Ba3Sr2Ca (Cmmm)

The starting structure is a calculated one from the Alexandria database (agm005586496).

How was it computed?
Structure relaxed by r2SCAN in our DFT code. Also run on that structure: the hybrid HSE06 (our DFT code). Relaxed separately: PBEsol (our DFT code) and the machine-learned potential PET-OMAD-S.

Computing times, on virtual CPUs of a shared AMD EPYC server
Method | k-points | One run
r2SCAN (our DFT code) | 6×6×7 | 97 s on 1 CPU
r2SCAN (VASP) | 6×6×7 | not given
PBEsol (our DFT code) | 6×6×7 | 50 s on 1 CPU
r2SCAN+SOC (our DFT code) | 6×6×7 | 2.4 min on 2 CPUs
rMS-RPBEl (VASP) | 6×6×7 | not given
HSE06 (our DFT code) | 6×6×7 | 55 s on 8 CPUs
PET-OMAD-S | n/a | under 1 s on 1 CPU
One run is the wall time to compute the 6-atom cell from scratch, at fixed geometry with those k-points, plus any analysis of its bands, orbitals and charges, which differs between methods.

HSE06 tends to make a metal's bands too wide and its moments too large, so a GGA is often nearer to measurement. The density of states is a broadened average over interpolated bands, and can be 20% or more from the value at the Fermi level itself.

Where are the atoms?
The crystal is orthorhombic (Cmmm). Its primitive cell in POSCAR format:
Ba3Sr2Ca
1.0
3.4121 -10.1698 0
3.4121 10.1698 0
0 0 4.9777
Ca Sr Ba
1 2 3
Direct
0.5 0.5 0.5
0.6627 0.3373 0
0.3373 0.6627 0
0 0 0
0.8343 0.1657 0.5
0.1657 0.8343 0.5

What is known of its stability?
At 0 K, PBEsol finds no imaginary vibration at the zone centre. In r2SCAN it is unstable against its elements.

What does the calculation predict?
Formation energy (eV/atom): r2SCAN gives 0.027, PBEsol gives 0.015, PET-OMAD-S gives 0.019
Volume per atom (Å³): r2SCAN gives 57.58, PBEsol gives 52.42, PET-OMAD-S gives 52.65
Bulk modulus (GPa): PBEsol gives 11, PET-OMAD-S gives 10
Density of states at E_F (states/eV per atom): r2SCAN gives 1.37, HSE06 gives 1.20, PBEsol gives 1.29
Shear modulus (GPa): PBEsol gives 6, PET-OMAD-S gives 7
Debye temperature from elasticity (K): PBEsol gives 122, PET-OMAD-S gives 124
Highest phonon at Γ (cm⁻¹): PBEsol gives 117, PET-OMAD-S gives 121

It has no band gap in r2SCAN. It has none in HSE06 either.